Bi7Br3 (C2/m)

Bi7Br3 was modelled from As7Br3 (C2/m; itself made from Bi2Se3 by substitution) by replacing As by Sb, then replacing Sb by Bi.

We optimised the atoms and lattice with plane-wave PBE+D3(BJ), keeping the symmetry.

Computing times, on virtual CPUs of a shared Intel Xeon (Granite Rapids) server
Method | k-points | One run
PBE+D3(BJ) | 7×7×4 | 5.4 min on 1 CPU
One run is the wall time to compute the 10-atom cell from scratch, at fixed geometry with those k-points, plus any analysis of its bands, orbitals and charges, which differs between methods.

A machine-learned potential finds that this structure, once disturbed, distorts and gains at least 6 meV per atom. The density of states is a broadened average over interpolated bands, and can be 20% or more from the value at the Fermi level itself. The formation energy's elemental references include the Br2 molecule.

data_Bi7Br3
_symmetry_space_group_name_H-M 'C2/m'
_symmetry_Int_Tables_number 12
_cell_length_a 17.721
_cell_length_b 5.102
_cell_length_c 7.502
_cell_angle_alpha 90
_cell_angle_beta 102.53
_cell_angle_gamma 90
loop_
_atom_site_label
_atom_site_fract_x
_atom_site_fract_y
_atom_site_fract_z
Bi1 0 0 0
Bi2 0.2001 0 0.3982
Bi3 0.6049 0 0.1817
Bi4 0.0812 0 0.6513
Br1 0.3204 0 0.1183
Br2 0 0.5 0.5

Property | PBE+D3(BJ)
Formation energy (eV/atom) | −0.187
Volume per atom (Å³) | 33.11
Density of states at E_F (states/eV per atom) | 0.51
Highest phonon at Γ (cm⁻¹) | 124

It has no band gap in PBE+D3(BJ), and the states at the Fermi level are mainly Bi p.

At 0 K, PBE+D3(BJ) finds a vibration that is very soft or unstable.